Relaxed structures: SnGeBi4Te8

A uniaxial stress strained a sheet of SnGeBi4Te8 in its plane, at right angles to a shortest lattice vector. Positive strain is tensile. The atoms and the rest of the lattice relaxed, so that the only stress is the imposed one.

A sheet of SnGeBi4Te8, relaxed in PBEsol (GPAW):
14
Lattice="7.4609 0 0 0 4.3002 0 0 0 24.2562" pbc="T T F"
Te 0.011 0 6.495
Te 3.733 2.15 6.5
Bi 2.494 0 8.239
Bi 6.224 2.15 8.227
Te 4.98 0 10.285
Te 1.234 2.15 10.298
Bi 3.732 2.15 12.319
Bi 7.458 0 12.358
Te 2.502 0 14.103
Te 6.191 2.15 14.125
Ge 4.989 0 16.239
Sn 1.23 2.15 16.261
Te 7.324 0 17.748
Te 3.853 2.15 17.655

A sheet of SnGeBi4Te8, -1% uniaxial strain in its plane, at right angles to a shortest lattice vector, relaxed in PBEsol (GPAW):
14
Lattice="7.3861 0 0 0 4.3119 0 0 0 24.2562" pbc="T T F"
Te 7.36 0 6.472
Te 3.657 2.156 6.478
Bi 2.442 0 8.226
Bi 6.134 2.156 8.21
Te 4.919 0 10.277
Te 1.209 2.156 10.291
Bi 3.697 2.156 12.317
Bi 0.001 0 12.359
Te 2.493 0 14.11
Te 6.141 2.156 14.133
Ge 4.964 0 16.259
Sn 1.245 2.156 16.272
Te 3.845 2.156 17.68
Te 7.288 0 17.768

A sheet of SnGeBi4Te8, +1% uniaxial strain in its plane, at right angles to a shortest lattice vector, relaxed in PBEsol (GPAW):
14
Lattice="7.5353 0 0 0 4.29 0 0 0 24.2562" pbc="T T F"
Te 0.046 0 6.519
Te 3.808 2.145 6.523
Bi 6.314 2.145 8.244
Bi 2.546 0 8.252
Te 5.041 0 10.293
Te 1.26 2.145 10.305
Bi 3.767 2.145 12.323
Bi 7.53 0 12.354
Te 2.512 0 14.095
Te 6.242 2.145 14.115
Ge 5.013 0 16.221
Sn 1.214 2.145 16.25
Te 3.862 2.145 17.632
Te 7.361 0 17.727

A sheet of SnGeBi4Te8, +2% uniaxial strain in its plane, at right angles to a shortest lattice vector, relaxed in PBEsol (GPAW):
14
Lattice="7.6099 0 0 0 4.2793 0 0 0 24.2562" pbc="T T F"
Te 0.08 0 6.541
Te 3.881 2.14 6.545
Bi 2.596 0 8.264
Bi 6.402 2.14 8.259
Te 5.101 0 10.3
Te 1.284 2.14 10.311
Bi 3.802 2.14 12.324
Bi 7.601 0 12.351
Te 2.523 0 14.085
Te 6.293 2.14 14.105
Ge 5.039 0 16.207
Sn 1.199 2.14 16.239
Te 3.872 2.14 17.612
Te 7.401 0 17.708

A sheet of SnGeBi4Te8, +2% uniaxial strain in its plane, at right angles to a shortest lattice vector, other dimensions held, relaxed in PBEsol (GPAW):
14
Lattice="7.6099 0 0 0 4.3003 0 0 0 24.2562" pbc="T T F"
Te 0.065 0 6.556
Te 3.867 2.15 6.559
Bi 2.585 0 8.273
Bi 6.391 2.15 8.27
Te 5.096 0 10.305
Te 1.28 2.15 10.315
Bi 7.603 0 12.349
Bi 3.803 2.15 12.326
Te 2.527 0 14.08
Te 6.299 2.15 14.099
Ge 5.049 0 16.197
Sn 1.21 2.15 16.23
Te 3.885 2.15 17.598
Te 7.413 0 17.694
